Relaxed structures: Nb3W3Mo2

One point defect at a time was put into Nb3W3Mo2: Mo vacancy; Mo-on-W antisite (next to 6 Nb and 2 W). The perfect cell has 32 atoms. Its lattice was held, and the atoms relaxed.

Nb3W3Mo2 (R-3m), relaxed in r2SCAN (VASP):
{"group": "R-3m", "cell": {"a": 4.54, "c": 22.23}, "sites": [["Mo", "6c", 0, 0, 0.2515], ["Nb", "3a", 0, 0, 0], ["Nb", "6c", 0, 0, 0.1254], ["W", "3b", 0, 0, 0.5], ["W", "6c", 0, 0, 0.3757]]}

Nb3W3Mo2 (R-3m), relaxed in PBEsol (VASP):
{"group": "R-3m", "cell": {"a": 4.507, "c": 22.077}, "sites": [["Mo", "6c", 0, 0, 0.2513], ["Nb", "3a", 0, 0, 0], ["Nb", "6c", 0, 0, 0.1253], ["W", "3b", 0, 0, 0.5], ["W", "6c", 0, 0, 0.3756]]}

A neutral Mo vacancy in Nb3W3Mo2 (R-3m), 32-atom cell, relaxed in r2SCAN (VASP):
{"group": "R3m", "cell": {"a": 9.081, "c": 22.23}, "sites": [["Mo", "3a", 0, 0, 0.2478], ["Mo", "9b", 0.0008, 0.5004, 0.2486], ["Mo", "9b", 0.0009, 0.5004, 0.7516], ["Nb", "3a", 0, 0, 0.3742], ["Nb", "3a", 0, 0, 0.4997], ["Nb", "3a", 0, 0, 0.6268], ["Nb", "9b", 0.0019, 0.5009, 0.5001], ["Nb", "9b", 0.003, 0.5015, 0.6256], ["Nb", "9b", 0.0095, 0.5047, 0.3755], ["W", "3a", 0, 0, 0.1232], ["W", "3a", 0, 0, 0.8749], ["W", "3a", 0, 0, 0.9999], ["W", "9b", 0.0024, 0.5012, 0], ["W", "9b", 0.0028, 0.5014, 0.1239], ["W", "9b", 0.1669, 0.3338, 0.2088]]}

A neutral Mo vacancy in Nb3W3Mo2 (R-3m), 32-atom cell, relaxed in PBEsol (VASP):
{"group": "R3m", "cell": {"a": 9.015, "c": 22.077}, "sites": [["Mo", "3a", 0, 0, 0.248], ["Mo", "9b", 0.0007, 0.5004, 0.2488], ["Mo", "9b", 0.0009, 0.5004, 0.7513], ["Nb", "3a", 0, 0, 0.3744], ["Nb", "3a", 0, 0, 0.4997], ["Nb", "3a", 0, 0, 0.6265], ["Nb", "9b", 0.0017, 0.5009, 0.5001], ["Nb", "9b", 0.0026, 0.5013, 0.6255], ["Nb", "9b", 0.009, 0.5045, 0.3756], ["W", "3a", 0, 0, 0.1234], ["W", "3a", 0, 0, 0.8747], ["W", "3a", 0, 0, 0.9999], ["W", "9b", 0.0022, 0.5011, 0.9999], ["W", "9b", 0.0022, 0.5011, 0.1241], ["W", "9b", 0.1669, 0.3338, 0.2087]]}

A neutral Mo-on-W antisite (next to 6 Nb and 2 W) in Nb3W3Mo2 (R-3m), 32-atom cell, relaxed in r2SCAN (VASP):
{"group": "R-3m", "cell": {"a": 9.081, "c": 22.23}, "sites": [["Mo", "3a", 0, 0, 0], ["Mo", "6c", 0, 0, 0.2485], ["Mo", "18h", 0.0003, 0.5002, 0.2483], ["Nb", "3b", 0, 0, 0.5], ["Nb", "6c", 0, 0, 0.3745], ["Nb", "9d", 0, 0.5, 0.5], ["Nb", "18h", 0.0009, 0.5004, 0.6255], ["W", "6c", 0, 0, 0.1244], ["W", "9e", 0, 0.5, 0], ["W", "18h", 0.0001, 0.5001, 0.8758]]}

A neutral Mo-on-W antisite (next to 6 Nb and 2 W) in Nb3W3Mo2 (R-3m), 32-atom cell, relaxed in PBEsol (VASP):
{"group": "R-3m", "cell": {"a": 9.015, "c": 22.077}, "sites": [["Mo", "3a", 0, 0, 0], ["Mo", "6c", 0, 0, 0.2487], ["Mo", "18h", 0.0002, 0.5001, 0.2486], ["Nb", "3b", 0, 0, 0.5], ["Nb", "6c", 0, 0, 0.3746], ["Nb", "9d", 0, 0.5, 0.5], ["Nb", "18h", 0.0009, 0.5004, 0.6254], ["W", "6c", 0, 0, 0.1244], ["W", "9e", 0, 0.5, 0], ["W", "18h", 0.0001, 0.5001, 0.8756]]}
